Computed properties of Cd12Se9TeS2 (Cm)

Cd12Se9TeS2 was derived from Cd4Se3Te (Cm; itself made from CdSe by substitution) by replacing 66.7% of the Te by S in an ordered pattern.

How was it computed?
VASP relaxed the cell in PBE, with PBE PAW potentials (S, Se, Cd, Te), a 450 eV cutoff, Gaussian smearing of 0.02 eV. That geometry also served for the hybrid HSE06@PBE (GPAW).

Computing times, on virtual CPUs of a shared server
Method | k-points | One run
PBE (VASP) | 3×2×2 | not given
HSE06@PBE (GPAW) | 2×1×1 | 93 s on 6 CPUs
One run is the wall time to compute the 24-atom cell from scratch, at fixed geometry with those k-points, plus any analysis of its bands, orbitals and charges, which differs between methods.

Spin-orbit coupling is left out of the properties listed below, though the crystal holds Te. The formation energy's elemental references include the S8 molecule.

Where are the atoms?
Monoclinic, Cm (No. 8), with a = 16.178 Å, b = 13.136 Å, c = 7.580 Å, β = 117.9°
Se 4b (0.2722, 0.3299, 0.274), 2a (0.2706, 0, 0.268), 4b (0.0236, 0.1691, 0.855), 2a (0.5151, 0, 0.852), 4b (0.0184, 0.3314, 0.350), 2a (0.0273, 0, 0.365)
Cd 4b (0.0846, 0.3355, 0.085), 2a (0.0817, 0, 0.080), 4b (0.3299, 0.1661, 0.151), 2a (0.8398, 0, 0.193), 4b (0.0896, 0.1688, 0.589), 2a (0.5731, 0, 0.574), 4b (0.3356, 0.3200, 0.669), 2a (0.3264, 0, 0.665)
S 4b (0.2709, 0.1630, 0.770)
Te 2a (0.7717, 0, 0.774)

What does the calculation predict?
Property | PBE | HSE06@PBE
Band gap (eV) | 0.59 | 1.39
Formation energy (eV/atom) | −0.603 | n/a
Volume per atom (Å³) | 29.65 | n/a

In PBE the gap is direct in this ordered cell; the valence edge is mainly Se p; the conduction edge is mainly Cd s and Se s.

What is known of its stability?
At 0 K, the machine-learned potential PET-OMat-S finds no imaginary vibration in a supercell of 48 atoms.